Relaxed structures: CsRbPdIBr5

Shear strain was applied to CsRbPdIBr5 between [010] and [100]. The strain is the decrease of the right angle between them, in hundredths of a radian. Indices refer to the conventional cell of the ordered crystal (Imm2). On the tetragonal axes of the simpler crystal in which Br and I, and Rb and Cs, aren't told apart, [010] is of the type <100> and [100] is of the type <100>. Only the atoms relaxed in the strained cells.

CsRbPdIBr5 (Imm2), +1.5% shear strain between [010] and [100], relaxed in r2SCAN (VASP):
{"group": "C2", "cell": {"a": 10.827, "b": 10.521, "c": 7.668, "beta": 134.23}, "sites": [["Br", "2a", 0, 0.2421, 0], ["Br", "4c", 0.2262, 0.0013, 0.4546], ["Br", "4c", 0.2293, 0.001, 0.9974], ["Cs", "2b", 0, 0.2525, 0.5], ["I", "2a", 0, 0.7484, 0], ["Pd", "2a", 0, 0.0016, 0], ["Rb", "2b", 0, 0.7508, 0.5]]}

CsRbPdIBr5 (Imm2), +1.5% shear strain between [010] and [100], relaxed in PBEsol (VASP):
{"group": "C2", "cell": {"a": 10.666, "b": 10.244, "c": 7.557, "beta": 134.25}, "sites": [["Br", "2a", 0, 0.2461, 0], ["Br", "4c", 0.2277, 0.0013, 0.4576], ["Br", "4c", 0.231, 0.0011, 0.9976], ["Cs", "2b", 0, 0.2525, 0.5], ["I", "2a", 0, 0.7439, 0], ["Pd", "2a", 0, 0.0015, 0], ["Rb", "2b", 0, 0.7511, 0.5]]}

CsRbPdIBr5 (Imm2), +3% shear strain between [010] and [100], relaxed in r2SCAN (VASP):
{"group": "C2", "cell": {"a": 10.745, "b": 10.521, "c": 7.669, "beta": 133.79}, "sites": [["Br", "2a", 0, 0.2421, 0], ["Br", "4c", 0.2247, 0.0014, 0.4513], ["Br", "4c", 0.2309, 0.0008, 0.9972], ["Cs", "2b", 0, 0.2525, 0.5], ["I", "2a", 0, 0.7485, 0], ["Pd", "2a", 0, 0.0016, 0], ["Rb", "2b", 0, 0.7508, 0.5]]}

CsRbPdIBr5 (Imm2), +3% shear strain between [010] and [100], relaxed in PBEsol (VASP):
{"group": "C2", "cell": {"a": 10.585, "b": 10.244, "c": 7.558, "beta": 133.82}, "sites": [["Br", "2a", 0, 0.246, 0], ["Br", "4c", 0.2262, 0.0015, 0.4543], ["Br", "4c", 0.2325, 0.0009, 0.9973], ["Cs", "2b", 0, 0.2525, 0.5], ["I", "2a", 0, 0.744, 0], ["Pd", "2a", 0, 0.0015, 0], ["Rb", "2b", 0, 0.7511, 0.5]]}

CsRbPdIBr5 (Imm2), +4.5% shear strain between [010] and [100], relaxed in r2SCAN (VASP):
{"group": "C2", "cell": {"a": 10.663, "b": 10.521, "c": 7.67, "beta": 133.36}, "sites": [["Br", "2a", 0, 0.2422, 0], ["Br", "4c", 0.2231, 0.0015, 0.4481], ["Br", "4c", 0.2325, 0.0007, 0.997], ["Cs", "2b", 0, 0.2525, 0.5], ["I", "2a", 0, 0.7485, 0], ["Pd", "2a", 0, 0.0016, 0], ["Rb", "2b", 0, 0.7509, 0.5]]}

CsRbPdIBr5 (Imm2), +4.5% shear strain between [010] and [100], relaxed in PBEsol (VASP):
{"group": "C2", "cell": {"a": 10.504, "b": 10.244, "c": 7.559, "beta": 133.38}, "sites": [["Br", "2a", 0, 0.2461, 0], ["Br", "4c", 0.2247, 0.0016, 0.451], ["Br", "4c", 0.2341, 0.0008, 0.9971], ["Cs", "2b", 0, 0.2525, 0.5], ["I", "2a", 0, 0.7441, 0], ["Pd", "2a", 0, 0.0015, 0], ["Rb", "2b", 0, 0.7512, 0.5]]}
